Crystal record: AgIn2GaF6 (P-3m1)

AgIn2GaF6 was derived from LiTl2GaF6 (P-3m1) by replacing Li by Ag, then replacing Tl by In.

We optimised the atoms and lattice with plane-wave r2SCAN in our DFT code, keeping the symmetry. We then ran the hybrid HSE06 (our DFT code) on the result. For comparison we relaxed it with PBEsol (our DFT code) and the machine-learned potential PET-MAD-S 1.6.

Computing times, on virtual CPUs of a shared Intel Xeon server
Method | k-points | One run
r2SCAN (our DFT code) | 5×5×4 | 43 s on 1 CPU
PBEsol (our DFT code) | 5×5×4 | 28 s on 1 CPU
r2SCAN+SOC (our DFT code) | 5×5×4 | 68 s on 1 CPU
TASK (VASP) | 5×5×4 | not given
HSE06 (our DFT code) | 3×3×3 | 44 s on 1 CPU
PET-MAD-S 1.6 | n/a | under 1 s on 1 CPU
One run is the wall time to compute the 10-atom cell from scratch, at fixed geometry with those k-points, plus any analysis of its bands, orbitals and charges, which differs between methods.

Property | r2SCAN | HSE06 | PBEsol | PET-MAD-S 1.6
Band gap (eV) | 3.14 | 3.86 | 2.62 | n/a
Formation energy (eV/atom) | −2.079 | n/a | −1.844 | −2.100
Volume per atom (Å³) | 18.09 | n/a | 18.53 | 18.64
Bulk modulus (GPa) | n/a | n/a | 7 | 8
Harmonic-mean electron mass (m_e) | 0.588 | n/a | 0.541 | n/a
Long-wavelength refractive index | 1.79 | n/a | 1.82 | n/a
Shear modulus (GPa) | n/a | n/a | 5 | 5
Highest TO phonon at Γ (cm⁻¹) | 508 | n/a | 483 | 503

In r2SCAN the gap is indirect; the valence edge is mainly In s and F p; the conduction edge is mainly In p and Ag s. Local-orbital LDA in the program CP2K disagrees on the volume per atom, giving 16.00 Å³. The hybrid ωB97X in the program VASP has no result, as it failed a test of convergence.

At 0 K, r2SCAN finds it unstable, with imaginary vibration at the zone centre (down to 29i cm⁻¹).

The crystal is trigonal, P-3m1 (No. 164), with a = 5.876 Å, c = 6.048 Å. Its sites are Ag 1a (0, 0, 0); F 6i (0.3064, 0.1532, 0.322); Ga 1b (0, 0, 1/2); In 2d (1/3, 2/3, 0.339).